Relaxed structures: TaNbN2

Biaxial strain was applied to TaNbN2 in the (100) plane. Positive strain is tensile. Indices refer to the conventional cell of the ordered crystal (Ama2). On the hexagonal axes of the simpler crystal in which Nb and Ta aren't told apart, (100) is of the type {0001}. The atoms and the rest of the lattice relaxed, so that the only stress is the imposed one.

TaNbN2 (Ama2), -1.6% biaxial strain in the (100) plane, relaxed in PBE (VASP):
{"group": "Ama2", "cell": {"a": 5.816, "b": 5.816, "c": 10.077}, "sites": [["N", "4a", 0, 0, 0.1659], ["N", "4a", 0, 0, 0.6674], ["N", "8c", 0.001, 0.2523, 0.4167], ["Nb", "4b", 0.25, 0.2495, 0.0831], ["Nb", "4b", 0.25, 0.4994, 0.8331], ["Ta", "4b", 0.25, 0.0007, 0.8335], ["Ta", "4b", 0.25, 0.2507, 0.5835]]}

TaNbN2 (Ama2), -0.8% biaxial strain in the (100) plane, relaxed in PBE (VASP):
{"group": "Ama2", "cell": {"a": 5.799, "b": 5.864, "c": 10.159}, "sites": [["N", "4a", 0, 0, 0.1675], ["N", "4a", 0, 0, 0.6658], ["N", "8c", 0.001, 0.2475, 0.4167], ["Nb", "4b", 0.25, 0.0006, 0.8331], ["Nb", "4b", 0.25, 0.2506, 0.0831], ["Ta", "4b", 0.25, 0.2493, 0.5835], ["Ta", "4b", 0.25, 0.4993, 0.8335]]}

TaNbN2 (Ama2), +0.8% biaxial strain in the (100) plane, relaxed in PBE (VASP):
{"group": "Ama2", "cell": {"a": 5.767, "b": 5.958, "c": 10.323}, "sites": [["N", "4a", 0, 0, 0.1676], ["N", "4a", 0, 0, 0.6657], ["N", "8c", 0.0011, 0.2471, 0.4167], ["Nb", "4b", 0.25, 0.0006, 0.8331], ["Nb", "4b", 0.25, 0.2507, 0.0831], ["Ta", "4b", 0.25, 0.2491, 0.5835], ["Ta", "4b", 0.25, 0.4993, 0.8336]]}

TaNbN2 (Ama2), +1.6% biaxial strain in the (100) plane, relaxed in PBE (VASP):
{"group": "Ama2", "cell": {"a": 5.752, "b": 6.006, "c": 10.405}, "sites": [["N", "4a", 0, 0, 0.1677], ["N", "4a", 0, 0, 0.6656], ["N", "8c", 0.0011, 0.2468, 0.4167], ["Nb", "4b", 0.25, 0.0006, 0.833], ["Nb", "4b", 0.25, 0.2507, 0.0831], ["Ta", "4b", 0.25, 0.249, 0.5835], ["Ta", "4b", 0.25, 0.4992, 0.8336]]}

TaNbN2 (Ama2), +1.6% biaxial strain in the (100) plane, other dimensions held, relaxed in PBE (VASP):
{"group": "Ama2", "cell": {"a": 5.783, "b": 6.006, "c": 10.405}, "sites": [["N", "4a", 0, 0, 0.1677], ["N", "4a", 0, 0, 0.6656], ["N", "8c", 0.0011, 0.2469, 0.4167], ["Nb", "4b", 0.25, 0.0006, 0.833], ["Nb", "4b", 0.25, 0.2508, 0.0831], ["Ta", "4b", 0.25, 0.249, 0.5835], ["Ta", "4b", 0.25, 0.4992, 0.8336]]}
